Relaxed structures: GaAl3As4

The amount of Se in strained GaAl3As4 was varied, by putting it in place of one As atom (next to 3 Al and 3 Ga) in cells of 32 and 8 atoms. In each cell the atoms and the lattice normal to the strained plane relaxed.

GaAl3As4 (C2/m), under -1.2% of biaxial strain in the (11-20) plane, relaxed in PBEsol:
{"group": "C2/m", "cell": {"a": 6.411, "b": 3.78, "c": 11.947, "beta": 90.0}, "sites": [["Al", "2c", 0, 0, 0.5], ["Al", "4i", 0.0021, 0, 0.7478], ["As", "4i", 0.1645, 0.5, 0.377], ["As", "4i", 0.1667, 0.5, 0.8698], ["Ga", "2a", 0, 0, 0]]}

Se substituting for As (next to 3 Al and 3 Ga) in GaAl3As4 (C2/m), under -1.2% of biaxial strain in the (11-20) plane, 6.25% Se, relaxed in PBEsol:
32
Lattice="0 6.4107 3.7835 0 6.4107 -3.7835 -11.947 0 3.7835" pbc="T T T"
Se -1.631 7.477 -1.892
As -7.466 4.251 0.006
As -1.574 4.278 0.002
Al -8.895 6.424 0.041
Al -5.97 6.405 -0.016
Al -3.026 6.421 0.021
As -4.508 8.565 -0.01
As -1.574 10.689 -0.002
As -7.474 1.07 1.892
Al -8.993 3.196 1.892
Al -6.001 3.206 1.892
Al -3.033 3.234 1.892
As -10.414 5.374 1.892
As -4.535 5.352 1.892
As -7.387 7.471 1.892
As -1.569 7.474 1.892
Al -8.905 9.558 1.892
Al -5.957 9.633 1.892
Al -3.027 9.622 1.892
Ga -0.029 9.619 1.892
As -4.506 11.775 1.892
Al -8.895 6.424 3.743
As -10.432 2.125 3.809
As -7.466 4.251 3.778
Al -5.97 6.405 3.8
Al -3.026 6.421 3.763
As -10.432 8.535 3.758
As -4.508 8.565 3.794
Ga -11.862 6.348 3.873
Ga -11.881 3.289 5.675
As -10.29 5.34 5.675
Ga -11.862 6.348 7.477

Se substituting for As (next to 3 Al and 3 Ga) in GaAl3As4 (C2/m), under -1.2% of biaxial strain in the (11-20) plane, 25% Se, relaxed in PBEsol:
8
Lattice="0 -3.2053 1.8983 0 3.2053 1.8983 -11.947 0 0" pbc="T T T"
Al -5.991 -3.199 1.898
Al -3.114 -3.186 1.898
As -10.372 -1.083 1.898
As -4.553 -1.047 1.898
As -7.441 1.061 1.898
Se -1.691 1.084 1.898
Ga -11.737 3.168 1.898
Al -8.863 3.202 1.898
